Crystal record: BaAu2Sn2 (I4/mmm)

This crystal was built from BaAu2Ga2 (I4/mmm) by replacing Ga by Sn.

Method
Structure relaxed by r2SCAN in our DFT code. Relaxed separately: the hybrid HSE06 (our DFT code), PBEsol (our DFT code) and the machine-learned potential PET-OMAD-S.

Computing times, on virtual CPUs of a shared AMD EPYC server
Method | k-points | One run
r2SCAN (our DFT code) | 9×9×9 | 55 s on 1 CPU
r2SCAN (VASP) | 9×9×9 | not given
PBEsol (our DFT code) | 9×9×9 | 50 s on 1 CPU
r2SCAN+SOC (our DFT code) | 9×9×9 | 61 s on 2 CPUs
HSE12s (our DFT code) | 7×7×7 | 33 s on 6 CPUs
HSE06 (our DFT code) | 7×7×7 | 27 s on 6 CPUs
PET-OMAD-S | n/a | under 1 s on 1 CPU
One run is the wall time to compute the 5-atom cell from scratch, at fixed geometry with those k-points, plus any analysis of its bands, orbitals and charges, which differs between methods.

HSE06 tends to make a metal's bands too wide and its moments too large, so a GGA is often nearer to measurement. The density of states is a broadened average over interpolated bands, and can be 20% or more from the value at the Fermi level itself.

Structure
The crystal is tetragonal (I4/mmm). Its primitive cell in extended XYZ format, in Å:
5
Lattice="0 -4.7612 0 0 0 4.7612 -5.8459 2.3806 -2.3806" pbc="T T T"
Sn -2.923 -2.381 0
Sn -2.923 0 2.381
Ba 0 0 0
Au -1.396 -2.381 2.381
Au -4.45 0 0

Stability
At 0 K, r2SCAN finds no imaginary vibration at the zone centre.

Properties
Property | Method and value
Formation energy (eV/atom) | r2SCAN gives −0.597, HSE06 gives −0.567, PBEsol gives −0.606, PET-OMAD-S gives −0.589
Volume per atom (Å³) | r2SCAN gives 26.50, HSE06 gives 26.58, PBEsol gives 25.73, PET-OMAD-S gives 25.68
Bulk modulus (GPa) | HSE06 gives 61, PBEsol gives 68, PET-OMAD-S gives 63
Density of states at E_F (states/eV per atom) | r2SCAN gives 0.43, HSE06 gives 0.39, PBEsol gives 0.45
Shear modulus (GPa) | PBEsol gives 23, PET-OMAD-S gives 24
Debye temperature from elasticity (K) | PBEsol gives 173, PET-OMAD-S gives 176
Highest phonon at Γ (cm⁻¹) | r2SCAN gives 134, HSE06 gives 135, PBEsol gives 142, PET-OMAD-S gives 143

It has no band gap in r2SCAN. It has none in HSE12s or HSE06 either.